Relaxed structures: CrNbC2

The outermost plane of Cr on both faces of a (11-20) film of CrNbC2 was replaced by Al, Zr or Hf. The film has 20 atoms in its cell. They relaxed, at the in-plane lattice that an earlier step gave it.

A (11-20) film of CrNbC2, about 7 Å thick (on the ordered crystal's own axes), relaxed in PBE (doubtful):
20
Lattice="5.4756 0 0 0 5.0277 0 0 0 18.8058" pbc="T T F"
Nb 0 4.321 6.453
C 1.483 0.682 6.747
C 3.993 0.682 6.747
Cr 2.738 4.319 6.765
Nb 0 1.685 7.902
C 1.469 3.357 7.935
C 4.007 3.357 7.935
Cr 2.738 1.678 8.022
C 1.478 0.853 9.403
C 3.998 0.853 9.403
Nb 0 4.201 9.403
Cr 2.738 4.206 9.403
Cr 2.738 1.678 10.784
Nb 0 1.685 10.903
C 1.469 3.357 10.87
C 4.007 3.357 10.87
Cr 2.738 4.319 12.041
C 1.483 0.682 12.059
C 3.993 0.682 12.059
Nb 0 4.321 12.353

A (11-20) film of CrNbC2, about 7 Å thick (on the ordered crystal's own axes), with Al for the outermost Cr, relaxed in PBE (doubtful):
20
Lattice="5.4756 0 0 0 5.0277 0 0 0 18.8995" pbc="T T F"
Nb 0 4.375 6.423
C 1.432 0.746 6.694
C 4.043 0.746 6.694
Al 2.738 4.302 6.891
Nb 0 1.685 7.891
Cr 2.738 1.613 8.03
C 1.414 3.313 8.046
C 4.062 3.313 8.046
C 1.528 0.834 9.45
C 3.947 0.834 9.45
Nb 0 4.246 9.45
Cr 2.738 4.177 9.45
Cr 2.738 1.613 10.87
C 1.414 3.313 10.853
C 4.062 3.313 10.853
Nb 0 1.685 11.009
Al 2.738 4.302 12.009
C 1.432 0.746 12.205
C 4.043 0.746 12.205
Nb 0 4.375 12.476

A (11-20) film of CrNbC2, about 7 Å thick (on the ordered crystal's own axes), with Zr for the outermost Cr, relaxed in PBE (doubtful):
20
Lattice="5.4756 0 0 0 5.0277 0 0 0 18.8995" pbc="T T F"
Zr 2.738 3.867 6.347
Nb 0 4.505 6.545
C 1.56 0.807 6.668
C 3.915 0.807 6.668
Nb 0 1.727 7.909
C 1.448 3.362 8.038
C 4.027 3.362 8.038
Cr 2.738 1.629 8.073
C 1.493 0.85 9.45
C 3.982 0.85 9.45
Cr 2.738 4.193 9.45
Nb 0 4.253 9.45
Cr 2.738 1.629 10.827
C 1.448 3.362 10.861
C 4.027 3.362 10.861
Nb 0 1.727 10.991
C 1.56 0.807 12.231
C 3.915 0.807 12.231
Nb 0 4.505 12.355
Zr 2.738 3.867 12.553

A (11-20) film of CrNbC2, about 7 Å thick (on the ordered crystal's own axes), with Hf for the outermost Cr, relaxed in PBE (doubtful):
20
Lattice="5.4756 0 0 0 5.0277 0 0 0 18.8995" pbc="T T F"
Hf 2.738 3.886 6.382
Nb 0 4.499 6.533
C 1.56 0.799 6.674
C 3.916 0.799 6.674
Nb 0 1.725 7.906
C 1.443 3.367 8.033
C 4.032 3.367 8.033
Cr 2.738 1.621 8.072
C 1.489 0.849 9.45
C 3.986 0.849 9.45
Cr 2.738 4.199 9.45
Nb 0 4.252 9.45
Cr 2.738 1.621 10.827
C 1.443 3.367 10.867
C 4.032 3.367 10.867
Nb 0 1.725 10.994
C 1.56 0.799 12.226
C 3.916 0.799 12.226
Nb 0 4.499 12.366
Hf 2.738 3.886 12.517
